Relaxed structures: NaCN

In NaCN, one N atom in 16 was replaced by O or P. All runs used one cell of 48 atoms, in which the atoms and the lattice relaxed.

NaCN (Pmmn), relaxed in r2SCAN:
{"group": "Pmmn", "origin": 2, "cell": {"a": 3.604, "b": 5.397, "c": 4.851}, "sites": [["C", "2b", 0.25, 0.75, 0.6242], ["N", "2b", 0.25, 0.75, 0.8649], ["Na", "2a", 0.25, 0.25, 0.7846]]}

NaCN (Pmmn), relaxed in r2SCAN0:
{"group": "Pmmn", "origin": 2, "cell": {"a": 3.599, "b": 5.386, "c": 4.83}, "sites": [["C", "2b", 0.25, 0.75, 0.6225], ["N", "2b", 0.25, 0.75, 0.8625], ["Na", "2a", 0.25, 0.25, 0.7888]]}

O substituting for N in NaCN (Pmmn), 1 in 16, spin-polarized, relaxed in r2SCAN:
{"group": "Imm2", "cell": {"a": 10.82, "b": 14.4, "c": 9.675}, "sites": [["C", "2a", 0, 0, 0.1896], ["C", "2a", 0, 0, 0.6906], ["C", "2b", 0, 0.5, 0.1877], ["C", "2b", 0, 0.5, 0.6874], ["C", "4d", 0, 0.2491, 0.1871], ["C", "4d", 0, 0.25, 0.6874], ["C", "8e", 0.2497, 0.1253, 0.8126], ["C", "8e", 0.2498, 0.3776, 0.8122], ["N", "2a", 0, 0, 0.5698], ["N", "2b", 0, 0.5, 0.067], ["N", "2b", 0, 0.5, 0.5666], ["N", "4d", 0, 0.2491, 0.0663], ["N", "4d", 0, 0.251, 0.5667], ["N", "8e", 0.2481, 0.1235, 0.9333], ["N", "8e", 0.2492, 0.3738, 0.9328], ["Na", "4c", 0.2441, 0.5, 0.6089], ["Na", "4c", 0.2498, 0, 0.6069], ["Na", "4d", 0, 0.1253, 0.3906], ["Na", "4d", 0, 0.1259, 0.8933], ["Na", "4d", 0, 0.3745, 0.8925], ["Na", "4d", 0, 0.3745, 0.3903], ["Na", "8e", 0.2493, 0.2496, 0.1084], ["O", "2a", 0, 0, 0.064]]}

O substituting for N in NaCN (Pmmn), 1 in 16, spin-polarized, relaxed in PBEsol:
{"group": "Imm2", "cell": {"a": 10.863, "b": 14.317, "c": 9.683}, "sites": [["C", "2a", 0, 0, 0.1911], ["C", "2a", 0, 0, 0.6912], ["C", "2b", 0, 0.5, 0.1877], ["C", "2b", 0, 0.5, 0.6873], ["C", "4d", 0, 0.2474, 0.1869], ["C", "4d", 0, 0.2504, 0.6874], ["C", "8e", 0.2497, 0.1253, 0.8123], ["C", "8e", 0.2498, 0.1217, 0.3123], ["N", "2a", 0, 0, 0.5699], ["N", "2b", 0, 0.5, 0.0664], ["N", "2b", 0, 0.5, 0.5659], ["N", "4d", 0, 0.2484, 0.0653], ["N", "4d", 0, 0.2518, 0.5661], ["N", "8e", 0.2482, 0.1232, 0.9336], ["N", "8e", 0.2491, 0.3734, 0.9335], ["Na", "4c", 0.2419, 0.5, 0.6106], ["Na", "4c", 0.2499, 0, 0.6082], ["Na", "4d", 0, 0.1258, 0.3903], ["Na", "4d", 0, 0.1271, 0.8899], ["Na", "4d", 0, 0.3742, 0.3876], ["Na", "4d", 0, 0.3744, 0.8913], ["Na", "8e", 0.2485, 0.2494, 0.1101], ["O", "2a", 0, 0, 0.0661]]}

O substituting for N in NaCN (Pmmn), 1 in 16, spin-polarized, relaxed in HSE06:
{"group": "Imm2", "cell": {"a": 11.052, "b": 14.546, "c": 9.677}, "sites": [["C", "2a", 0, 0, 0.1899], ["C", "2a", 0, 0, 0.6902], ["C", "2b", 0, 0.5, 0.1872], ["C", "2b", 0, 0.5, 0.6869], ["C", "4d", 0, 0.2501, 0.6867], ["C", "4d", 0, 0.2514, 0.1863], ["C", "8e", 0.249, 0.3774, 0.8127], ["C", "8e", 0.2494, 0.1253, 0.8133], ["N", "2a", 0, 0, 0.5698], ["N", "2b", 0, 0.5, 0.0669], ["N", "2b", 0, 0.5, 0.5666], ["N", "4d", 0, 0.2487, 0.066], ["N", "4d", 0, 0.2503, 0.5664], ["N", "8e", 0.2486, 0.1236, 0.9336], ["N", "8e", 0.2487, 0.3739, 0.9329], ["Na", "4c", 0.2427, 0.5, 0.6088], ["Na", "4c", 0.2495, 0, 0.6071], ["Na", "4d", 0, 0.1249, 0.3891], ["Na", "4d", 0, 0.1257, 0.8938], ["Na", "4d", 0, 0.3743, 0.3905], ["Na", "4d", 0, 0.3745, 0.8926], ["Na", "8e", 0.2496, 0.2499, 0.1082], ["O", "2a", 0, 0, 0.0648]]}

O substituting for N in NaCN (Pmmn), 1 in 16, spin-polarized, relaxed in r2SCAN0:
{"group": "Imm2", "cell": {"a": 10.802, "b": 14.389, "c": 9.627}, "sites": [["C", "2a", 0, 0, 0.1904], ["C", "2a", 0, 0, 0.691], ["C", "2b", 0, 0.5, 0.1887], ["C", "2b", 0, 0.5, 0.6885], ["C", "4d", 0, 0.2502, 0.6885], ["C", "4d", 0, 0.2513, 0.1882], ["C", "8e", 0.2496, 0.3774, 0.8111], ["C", "8e", 0.2496, 0.1252, 0.8117], ["N", "2a", 0, 0, 0.5706], ["N", "2b", 0, 0.5, 0.0683], ["N", "2b", 0, 0.5, 0.5681], ["N", "4d", 0, 0.2488, 0.0678], ["N", "4d", 0, 0.2502, 0.5681], ["N", "8e", 0.2484, 0.1237, 0.9321], ["N", "8e", 0.2491, 0.3739, 0.9314], ["Na", "4c", 0.2447, 0.5, 0.6064], ["Na", "4c", 0.2496, 0, 0.6048], ["Na", "4d", 0, 0.1249, 0.3916], ["Na", "4d", 0, 0.125, 0.8965], ["Na", "4d", 0, 0.3745, 0.8946], ["Na", "4d", 0, 0.3745, 0.3932], ["Na", "8e", 0.2495, 0.2498, 0.1062], ["O", "2a", 0, 0, 0.0647]]}

P substituting for N in NaCN (Pmmn), 1 in 16, relaxed in r2SCAN:
48
Lattice="0.1217 0 9.672 7.4218 5.4774 4.9261 -7.4218 5.4774 -4.9261" pbc="T T T"
C -5.247 5.48 -2.832
Na -7.284 5.48 -1.171
Na -3.615 5.48 -0.976
N -3.657 2.771 -0.636
N -3.657 8.188 -0.636
N -5.723 5.48 0.747
N -1.804 5.48 0.659
Na -1.808 2.739 1.037
Na -1.808 8.221 1.037
C -5.232 5.48 1.809
C -1.689 5.48 1.822
C 1.806 5.48 1.836
C -0.08 2.742 3.066
C 3.742 2.788 3.124
C -0.08 8.218 3.066
C 3.742 8.172 3.124
Na -3.444 5.48 3.72
Na 0.076 5.48 3.833
Na 3.656 5.48 3.787
N -3.604 2.762 4.175
N 0.118 2.769 4.219
N -3.604 8.198 4.175
N 0.118 8.19 4.219
N 5.569 5.48 5.349
P -5.9 5.48 5.463
N -1.75 5.48 5.494
N 1.903 5.48 5.5
Na 1.922 2.727 5.935
Na -1.784 2.774 5.861
Na -1.784 8.185 5.861
Na 1.922 8.232 5.935
C 5.393 5.48 6.505
C -1.619 5.48 6.656
C 1.883 5.48 6.667
C 0.017 2.683 7.895
C 3.75 2.747 7.934
C 3.75 8.213 7.934
C 0.017 8.276 7.895
Na 3.78 5.48 8.563
Na 0.139 5.48 8.659
N 0.186 2.875 9.035
N 0.186 8.085 9.035
N 5.643 5.48 10.2
N 2.025 5.48 10.344
Na 2.029 2.874 10.829
Na 2.029 8.086 10.829
C 5.395 5.48 11.34
Na 7.209 5.48 13.057
